Relaxed structures: Ga3PAsSb

One point defect at a time was put into Ga3PAsSb: Ga vacancy (next to 3 P and 1 Sb); As vacancy; Ga-on-As antisite. The perfect cell has 24 atoms. Its lattice was held, and the atoms relaxed.

A neutral Ga vacancy (next to 3 P and 1 Sb) in Ga3PAsSb (P3m1), 24-atom cell, relaxed in PBEsol (VASP):
{"group": "P3m1", "cell": {"a": 8.113, "c": 9.969}, "sites": [["As", "1b", "1/3", "2/3", 0.2685], ["As", "3d", 0.3289, 0.1645, 0.2635], ["Ga", "1b", "1/3", "2/3", 0.0172], ["Ga", "1c", "2/3", "1/3", 0.34], ["Ga", "3d", 0.1654, 0.3309, 0.3491], ["Ga", "3d", 0.2596, 0.1298, 0.0157], ["Ga", "3d", 0.5022, 0.0043, 0.6662], ["P", "1c", "2/3", "1/3", 0.5814], ["P", "3d", 0.1705, 0.3409, 0.5876], ["Sb", "1a", 0, 0, 0.704], ["Sb", "3d", 0.5074, 0.0147, 0.9319]]}

A neutral Ga-on-As antisite in Ga3PAsSb (P3m1), 24-atom cell, relaxed in PBEsol (VASP):
{"group": "P3m1", "cell": {"a": 8.113, "c": 9.969}, "sites": [["As", "3d", 0.3316, 0.1658, 0.2614], ["Ga", "1a", 0, 0, 0.6513], ["Ga", "1b", "1/3", "2/3", 0.0198], ["Ga", "1b", "1/3", "2/3", 0.2576], ["Ga", "1c", "2/3", "1/3", 0.3357], ["Ga", "3d", 0.1696, 0.3392, 0.3404], ["Ga", "3d", 0.3361, 0.168, 0.0182], ["Ga", "3d", 0.5006, 0.0013, 0.6433], ["P", "1c", "2/3", "1/3", 0.5722], ["P", "3d", 0.1653, 0.3305, 0.5778], ["Sb", "1a", 0, 0, 0.9155], ["Sb", "3d", 0.0014, 0.5007, 0.9082]]}
